Relaxed structures: Cu2NF

One point defect at a time was put into Cu2NF: N vacancy; F vacancy. The perfect cell has 32 atoms. Its lattice was held, and the atoms relaxed.

A neutral N vacancy in Cu2NF (P-4m2), 32-atom cell, relaxed in PBE (VASP):
{"group": "I-42m", "cell": {"a": 8.319, "c": 11.205}, "sites": [["Cu", "8i", 0.1199, 0.1199, 0.9178], ["Cu", "8i", 0.1243, 0.1243, 0.3967], ["Cu", "16j", 0.1185, 0.3707, 0.1083], ["F", "4d", 0, 0.5, 0.25], ["F", "4e", 0, 0, 0.2005], ["F", "8i", 0.2268, 0.2268, 0.2499], ["N", "2b", 0, 0, 0.5], ["N", "4c", 0, 0.5, 0], ["N", "8i", 0.2499, 0.2499, 0.0061]]}
